Relaxed structures: MnFe2Co

Films of MnFe2Co with (110) faces were cut to different thicknesses. Each has the bulk's composition, and bare surfaces. Indices refer to the conventional cell of the ordered crystal (Pmm2). The in-plane lattice was held at the bulk's, and all atoms relaxed.

MnFe2Co (Pmm2), spin-polarized, relaxed in PBEsol:
{"group": "Pmm2", "cell": {"a": 2.766, "b": 3.954, "c": 7.921}, "sites": [["Co", "1b", 0, 0.5, 0.7486], ["Co", "1d", 0.5, 0.5, 0.0025], ["Fe", "1a", 0, 0, 0.5004], ["Fe", "1a", 0, 0, 0.9995], ["Fe", "1b", 0, 0.5, 0.251], ["Fe", "1c", 0.5, 0, 0.2506], ["Mn", "1c", 0.5, 0, 0.7482], ["Mn", "1d", 0.5, 0.5, 0.4993]]}

The (110) surface of MnFe2Co (Pmm2), 5.7 Å film, spin-polarized, relaxed in r2SCAN:
20
Lattice="8.2504 0 0 0 5.0021 0 0 0 17.5328" pbc="T T F"
Mn 2.015 4.275 6.438
Co 1.928 1.789 6.52
Fe 6.273 1.86 6.485
Fe 6.28 4.367 6.488
Fe 4.293 3.314 7.44
Mn 4.051 0.828 7.584
Co 0.012 0.889 7.613
Fe 8.163 3.352 7.629
Co 1.969 0.036 8.766
Fe 6.215 0.036 8.766
Mn 2.142 2.537 8.766
Fe 6.163 2.537 8.766
Fe 8.163 1.722 9.904
Co 0.012 4.184 9.92
Mn 4.051 4.245 9.948
Fe 4.293 1.759 10.093
Fe 6.28 0.706 11.045
Fe 6.273 3.213 11.048
Co 1.928 3.284 11.013
Mn 2.015 0.799 11.095

The (110) surface of MnFe2Co (Pmm2), 5.7 Å film, spin-polarized, relaxed in PBEsol:
20
Lattice="7.9206 0 0 0 4.8254 0 0 0 17.5328" pbc="T T F"
Mn 2.021 4.184 6.433
Fe 5.987 1.713 6.541
Fe 5.905 4.127 6.55
Co 1.942 1.763 6.671
Mn 3.944 0.806 7.58
Co 7.908 0.807 7.618
Fe 3.973 3.221 7.632
Fe 7.91 3.24 7.602
Co 1.994 0.034 8.766
Fe 5.932 0.034 8.766
Mn 2.016 2.447 8.766
Fe 5.939 2.447 8.766
Fe 3.973 1.673 9.9
Fe 7.91 1.654 9.931
Co 7.908 4.087 9.915
Mn 3.944 4.088 9.953
Co 1.942 3.132 10.861
Fe 5.905 0.767 10.983
Fe 5.987 3.181 10.992
Mn 2.021 0.71 11.1

The (110) surface of MnFe2Co (Pmm2), 7.9 Å film, spin-polarized, relaxed in r2SCAN:
28
Lattice="8.2504 0 0 0 5.0021 0 0 0 19.7991" pbc="T T F"
Mn 2.036 4.265 6.406
Fe 6.206 4.366 6.45
Co 1.87 1.79 6.468
Fe 6.35 1.85 6.476
Fe 4.293 3.294 7.445
Mn 4.049 0.81 7.462
Co 0.01 0.902 7.612
Fe 8.166 3.38 7.599
Co 1.977 0.05 8.724
Fe 6.216 0.069 8.715
Mn 2.128 2.558 8.701
Fe 6.187 2.575 8.735
Fe 4.271 1.715 9.9
Fe 8.218 1.715 9.9
Co 0.022 4.216 9.9
Mn 4.031 4.216 9.9
Mn 2.128 0.872 11.098
Fe 6.187 0.855 11.064
Co 1.977 3.38 11.075
Fe 6.216 3.361 11.084
Fe 8.166 0.05 12.2
Co 0.01 2.528 12.187
Mn 4.049 2.62 12.337
Fe 4.293 0.136 12.354
Co 1.87 1.64 13.331
Fe 6.35 1.58 13.323
Fe 6.206 4.066 13.35
Mn 2.036 4.167 13.393

The (110) surface of MnFe2Co (Pmm2), 7.9 Å film, spin-polarized, relaxed in PBEsol:
28
Lattice="7.9206 0 0 0 4.8254 0 0 0 19.7991" pbc="T T F"
Mn 2.017 4.204 6.441
Fe 5.954 1.731 6.592
Fe 5.911 4.144 6.594
Co 1.966 1.786 6.704
Mn 3.947 0.841 7.616
Co 7.91 0.808 7.609
Fe 3.975 3.242 7.649
Fe 7.912 3.232 7.597
Co 1.994 0.037 8.763
Fe 5.931 0.047 8.773
Mn 1.998 2.474 8.796
Fe 5.942 2.456 8.771
Fe 0.003 1.654 9.9
Fe 3.96 1.654 9.9
Mn 3.964 4.067 9.9
Co 7.904 4.067 9.9
Mn 1.998 0.835 11.003
Fe 5.942 0.853 11.029
Co 1.994 3.272 11.036
Fe 5.931 3.262 11.026
Fe 3.975 0.067 12.15
Fe 7.912 0.077 12.202
Mn 3.947 2.468 12.183
Co 7.91 2.501 12.19
Co 1.966 1.523 13.095
Fe 5.954 1.578 13.207
Fe 5.911 3.991 13.205
Mn 2.017 3.93 13.358

The (110) surface of MnFe2Co (Pmm2), 10.2 Å film, spin-polarized, relaxed in r2SCAN:
36
Lattice="8.2504 0 0 0 5.0021 0 0 0 22.0655" pbc="T T F"
Co 1.866 1.805 6.427
Fe 6.348 1.87 6.428
Mn 2.024 4.279 6.359
Fe 6.234 4.386 6.408
Mn 4.046 0.818 7.41
Fe 4.3 3.302 7.358
Co 0.006 0.92 7.577
Fe 8.164 3.398 7.559
Co 1.966 0.065 8.676
Fe 6.213 0.096 8.684
Mn 2.124 2.572 8.66
Fe 6.194 2.601 8.69
Mn 4.017 4.207 9.81
Fe 4.293 1.704 9.852
Fe 8.208 1.742 9.89
Co 0.014 4.234 9.868
Mn 2.121 0.893 11.033
Fe 6.197 0.893 11.033
Co 1.961 3.394 11.033
Fe 6.207 3.394 11.033
Fe 8.208 0.045 12.176
Fe 4.293 0.083 12.213
Co 0.014 2.555 12.197
Mn 4.017 2.582 12.255
Co 1.966 1.721 13.389
Fe 6.213 1.69 13.382
Mn 2.124 4.217 13.406
Fe 6.194 4.188 13.376
Co 0.006 0.867 14.489
Fe 8.164 3.39 14.507
Mn 4.046 0.969 14.656
Fe 4.3 3.487 14.707
Fe 6.348 4.919 15.637
Co 1.866 4.984 15.639
Fe 6.234 2.402 15.657
Mn 2.024 2.51 15.707

The (110) surface of MnFe2Co (Pmm2), 10.2 Å film, spin-polarized, relaxed in PBEsol:
36
Lattice="7.9206 0 0 0 4.8254 0 0 0 22.0655" pbc="T T F"
Mn 2.018 4.195 6.45
Fe 5.968 1.732 6.587
Fe 5.91 4.145 6.584
Co 1.953 1.77 6.683
Mn 3.951 0.842 7.603
Co 7.912 0.817 7.615
Fe 3.973 3.24 7.645
Fe 7.909 3.244 7.598
Co 1.995 0.039 8.78
Fe 5.929 0.05 8.78
Mn 2 2.466 8.789
Fe 5.939 2.461 8.778
Fe 7.919 1.646 9.896
Fe 3.959 1.657 9.908
Mn 3.966 4.072 9.903
Co 7.904 4.059 9.891
Mn 1.997 0.862 11.033
Fe 5.939 0.862 11.033
Co 1.991 3.274 11.033
Fe 5.929 3.274 11.033
Fe 3.959 0.067 12.157
Fe 7.919 0.077 12.17
Mn 3.966 2.477 12.162
Co 7.904 2.49 12.175
Co 1.995 1.684 13.285
Fe 5.929 1.674 13.285
Mn 2 4.083 13.277
Fe 5.939 4.088 13.288
Fe 3.973 3.309 14.42
Mn 3.951 0.882 14.462
Co 7.912 0.907 14.451
Fe 7.909 3.305 14.468
Co 1.953 4.779 15.383
Fe 5.91 2.404 15.482
Fe 5.968 4.817 15.479
Mn 2.018 2.354 15.615
